Relaxed structures: Li2MgI4

The Li and Mg atoms of Li2MgI4 were arranged in different patterns on the sites that they share. All patterns used one cell of 14 atoms with 6 of these sites, and the atoms and the lattice relaxed.

Li2MgI4 (P-1), relaxed in PBEsol (GPAW):
{"group": "P-1", "cell": {"a": 8.301, "b": 8.322, "c": 8.323, "alpha": 119.11, "beta": 119.64, "gamma": 90.75}, "sites": [["I", "2i", 0.2485, 0.249, 0.0037], ["I", "2i", 0.2545, 0.737, 0.9914], ["I", "2i", 0.2549, 0.7461, 0.4993], ["I", "2i", 0.2562, 0.2564, 0.5091], ["Li", "1b", 0, 0, 0.5], ["Li", "1c", 0, 0.5, 0], ["Li", "1d", 0.5, 0, 0], ["Li", "1g", 0, 0.5, 0.5], ["Mg", "1e", 0.5, 0.5, 0], ["Mg", "1h", 0.5, 0.5, 0.5]]}

Li2MgI4 (P-1), relaxed in r2SCAN (VASP):
{"group": "P-1", "cell": {"a": 8.405, "b": 8.429, "c": 8.431, "alpha": 118.97, "beta": 90.89, "gamma": 119.54}, "sites": [["I", "2i", 0.2419, 0.9874, 0.7405], ["I", "2i", 0.2441, 0.5098, 0.2656], ["I", "2i", 0.2446, 0.001, 0.2567], ["I", "2i", 0.2491, 0.4941, 0.7485], ["Li", "1c", 0, 0.5, 0], ["Li", "1d", 0.5, 0, 0], ["Li", "1f", 0.5, 0, 0.5], ["Li", "1h", 0.5, 0.5, 0.5], ["Mg", "1b", 0, 0, 0.5], ["Mg", "1g", 0, 0.5, 0.5]]}

Li2MgI4 (Imma), unstable to distortion according to a learned potential, relaxed in PBEsol (GPAW):
{"group": "Imma", "cell": {"a": 8.443, "b": 8.499, "c": 11.434}, "sites": [["I", "8h", 0, 0.0114, 0.2522], ["I", "8i", 0.2451, 0.25, 0.5075], ["Li", "4a", 0, 0, 0], ["Li", "4c", 0.25, 0.25, 0.25], ["Mg", "4b", 0, 0, 0.5]]}

Li2MgI4 (Imma), unstable to distortion according to a learned potential, relaxed in r2SCAN (VASP):
{"group": "Imma", "cell": {"a": 8.591, "b": 8.605, "c": 11.54}, "sites": [["I", "8h", 0, 0.0115, 0.2531], ["I", "8i", 0.2426, 0.25, 0.506], ["Li", "4a", 0, 0, 0], ["Li", "4c", 0.25, 0.25, 0.25], ["Mg", "4b", 0, 0, 0.5]]}

Li2MgI4 (P2/m), relaxed in HSE06 (VASP):
{"group": "P2/m", "cell": {"a": 7.178, "b": 4.259, "c": 7.241, "beta": 105.08}, "sites": [["I", "2m", 0.2663, 0, 0.2677], ["I", "2n", 0.2295, 0.5, 0.7444], ["Li", "1d", 0.5, 0, 0], ["Li", "1h", 0.5, 0.5, 0.5], ["Mg", "1c", 0, 0, 0.5]]}

Li2MgI4 (P2/m), relaxed in PBEsol (GPAW):
{"group": "P2/m", "cell": {"a": 7.12, "b": 4.204, "c": 7.154, "beta": 106.32}, "sites": [["I", "2m", 0.2606, 0, 0.2638], ["I", "2n", 0.2357, 0.5, 0.7512], ["Li", "1d", 0.5, 0, 0], ["Li", "1h", 0.5, 0.5, 0.5], ["Mg", "1c", 0, 0, 0.5]]}

Li2MgI4 (P2/m), relaxed in r2SCAN (VASP):
{"group": "P2/m", "cell": {"a": 7.196, "b": 4.267, "c": 7.24, "beta": 105.83}, "sites": [["I", "2m", 0.2616, 0, 0.2657], ["I", "2n", 0.2335, 0.5, 0.7471], ["Li", "1d", 0.5, 0, 0], ["Li", "1h", 0.5, 0.5, 0.5], ["Mg", "1c", 0, 0, 0.5]]}
